Crystal record: KAgNiP2 (I-4m2)

KAgNiP2 was derived from BaAgNiP2 (I-4m2; itself made from BaNi2As2 by substitution) by replacing Ba by K.

Method
Structure relaxed by PBEsol in the program VASP.

Computing times, on virtual CPUs of a shared server
Method | k-points | One run
PBEsol (VASP) | 10×10×10 | 1.9 min on 1 CPU
One run is the wall time to compute the 5-atom cell from scratch, at fixed geometry with those k-points, plus any analysis of its bands, orbitals and charges, which differs between methods.

The density of states is a broadened average over interpolated bands, and can be 20% or more from the value at the Fermi level itself. The properties listed below are for a state with no moment on Ni. The formation energy's elemental references include orthorhombic P.

Properties
Method | Formation energy (eV/atom) | Volume per atom (Å³) | Density of states at E_F (states/eV per atom)
PBEsol | −0.177 | 16.92 | 0.48

It has no band gap in PBEsol, and the states at the Fermi level are mainly Ni d and P p. The machine-learned potential SevenNet-0 has no result, as it relaxes the parent to another structure.

Structure
The crystal is tetragonal (I-4m2). Its primitive cell in extended XYZ format, in Å:
5
Lattice="-4.1874 0 0 0 4.1874 0 2.0937 -2.0937 -4.8261" pbc="T T T"
P -2.094 2.094 -1.127
P 0 0 -3.699
Ni -2.094 0 -2.413
Ag 0 2.094 -2.413
K 0 0 0